Relaxed structures: TiMo3

Biaxial strain was applied to TiMo3 in the (11-20) plane. Positive strain is tensile. Indices refer to the conventional cell of the ordered crystal (R-3m). On the cubic axes of the simpler crystal in which Ti and Mo aren't told apart, (11-20) is of the type {110}. The atoms and the rest of the lattice relaxed, so that the only stress is the imposed one.

TiMo3 (R-3m), relaxed in r2SCAN (VASP):
{"group": "R-3m", "cell": {"a": 8.819, "c": 2.791}, "sites": [["Mo", "9d", 0, 0.5, 0.5], ["Ti", "3b", 0, 0, 0.5]]}

TiMo3 (R-3m), -3% biaxial strain in the (11-20) plane, relaxed in r2SCAN (VASP):
{"group": "C2/m", "cell": {"a": 5.259, "b": 9.122, "c": 2.707, "beta": 110.07}, "sites": [["Mo", "2d", 0, 0.5, 0.5], ["Mo", "4e", 0.25, 0.25, 0], ["Ti", "2c", 0, 0, 0.5]]}

TiMo3 (R-3m), -3% biaxial strain in the (11-20) plane, relaxed in PBEsol (GPAW):
{"group": "C2/m", "cell": {"a": 5.221, "b": 9.054, "c": 2.672, "beta": 109.95}, "sites": [["Mo", "2d", 0, 0.5, 0.5], ["Mo", "4e", 0.25, 0.25, 0], ["Ti", "2c", 0, 0, 0.5]]}

TiMo3 (R-3m), -1.5% biaxial strain in the (11-20) plane, relaxed in r2SCAN (VASP):
{"group": "C2/m", "cell": {"a": 5.34, "b": 8.956, "c": 2.749, "beta": 110.07}, "sites": [["Mo", "2d", 0, 0.5, 0.5], ["Mo", "4e", 0.25, 0.25, 0], ["Ti", "2c", 0, 0, 0.5]]}

TiMo3 (R-3m), -1.5% biaxial strain in the (11-20) plane, relaxed in PBEsol (GPAW):
{"group": "C2/m", "cell": {"a": 5.301, "b": 8.897, "c": 2.714, "beta": 109.95}, "sites": [["Mo", "2d", 0, 0.5, 0.5], ["Mo", "4e", 0.25, 0.25, 0], ["Ti", "2c", 0, 0, 0.5]]}

TiMo3 (R-3m), +1.5% biaxial strain in the (11-20) plane, relaxed in r2SCAN (VASP):
{"group": "C2/m", "cell": {"a": 5.502, "b": 8.69, "c": 2.833, "beta": 110.07}, "sites": [["Mo", "2d", 0, 0.5, 0.5], ["Mo", "4e", 0.25, 0.25, 0], ["Ti", "2c", 0, 0, 0.5]]}

TiMo3 (R-3m), +1.5% biaxial strain in the (11-20) plane, relaxed in PBEsol (GPAW):
{"group": "C2/m", "cell": {"a": 5.463, "b": 8.634, "c": 2.796, "beta": 109.95}, "sites": [["Mo", "2d", 0, 0.5, 0.5], ["Mo", "4e", 0.25, 0.25, 0], ["Ti", "2c", 0, 0, 0.5]]}

TiMo3 (R-3m), +3% biaxial strain in the (11-20) plane, relaxed in r2SCAN (VASP):
{"group": "C2/m", "cell": {"a": 5.584, "b": 8.559, "c": 2.875, "beta": 110.07}, "sites": [["Mo", "2d", 0, 0.5, 0.5], ["Mo", "4e", 0.25, 0.25, 0], ["Ti", "2c", 0, 0, 0.5]]}

TiMo3 (R-3m), +3% biaxial strain in the (11-20) plane, relaxed in PBEsol (GPAW):
{"group": "C2/m", "cell": {"a": 5.544, "b": 8.507, "c": 2.838, "beta": 109.95}, "sites": [["Mo", "2d", 0, 0.5, 0.5], ["Mo", "4e", 0.25, 0.25, 0], ["Ti", "2c", 0, 0, 0.5]]}

TiMo3 (R-3m), +3% biaxial strain in the (11-20) plane, other dimensions held, relaxed in r2SCAN (VASP):
{"group": "C2/m", "cell": {"a": 5.584, "b": 8.819, "c": 2.875, "beta": 110.07}, "sites": [["Mo", "2d", 0, 0.5, 0.5], ["Mo", "4e", 0.25, 0.25, 0], ["Ti", "2c", 0, 0, 0.5]]}

TiMo3 (R-3m), +3% biaxial strain in the (11-20) plane, other dimensions held, relaxed in PBEsol (GPAW):
{"group": "C2/m", "cell": {"a": 5.544, "b": 8.762, "c": 2.838, "beta": 109.95}, "sites": [["Mo", "2d", 0, 0.5, 0.5], ["Mo", "4e", 0.25, 0.25, 0], ["Ti", "2c", 0, 0, 0.5]]}
